Crystal record: InAl4P4As (Imm2)

The starting structure is that of AlP (F-43m), with 1/5 of the Al replaced by In and 1/5 of the P replaced by As in one ordered arrangement.

We optimised the atoms and lattice with plane-wave r2SCAN in VASP, keeping the symmetry. We then ran the hybrid HSE06 (VASP) on the result. For comparison we relaxed it with PBEsol (VASP).

Computing times, on virtual CPUs of a shared Intel Xeon server
Method | k-points | One run
r2SCAN (VASP) | 7×7×7 | 5.1 min on 2 CPUs
PBEsol (VASP) | 7×7×7 | 3.7 min on 1 CPU
B1WC (VASP) | 4×4×4 | 3.1 min on 16 CPUs
HSE06 (VASP) | 4×4×4 | 4.6 min on 16 CPUs
One run is the wall time to compute the 10-atom cell from scratch, at fixed geometry with those k-points, plus any analysis of its bands, orbitals and charges, which differs between methods.

The formation energy's elemental references include orthorhombic P.

The crystal is orthorhombic (Imm2). Its primitive cell in JSON:
{"lattice_angstrom": [[0.0, -3.9486, 0.0], [-3.9586, 0.0, 0.0], [1.9793, -1.9743, -14.0063]], "species": ["Al", "Al", "Al", "Al", "P", "P", "P", "P", "As", "In"], "fractional": [[0.9941, 0.0059, 0.0119], [0.2072, 0.7928, 0.5856], [0.803, 0.197, 0.3941], [0.3985, 0.6015, 0.203], [0.5411, 0.9589, 0.9178], [0.7552, 0.7448, 0.4896], [0.3508, 0.1492, 0.2984], [0.9463, 0.5537, 0.1073], [0.1568, 0.3432, 0.6864], [0.5971, 0.4029, 0.8057]]}

At 0 K, PBEsol finds no imaginary vibration at the zone centre.

Band gap (eV): r2SCAN gives 1.58, HSE06 gives 1.95, PBEsol gives 1.15
Formation energy (eV/atom): r2SCAN gives −0.643, PBEsol gives −0.468
Volume per atom (Å³): r2SCAN gives 21.89, PBEsol gives 21.84
Bulk modulus (GPa): r2SCAN gives 84, PBEsol gives 80

In r2SCAN the gap is nearly direct; the valence edge is mainly As p and P p; the conduction edge is mainly Al p and P s.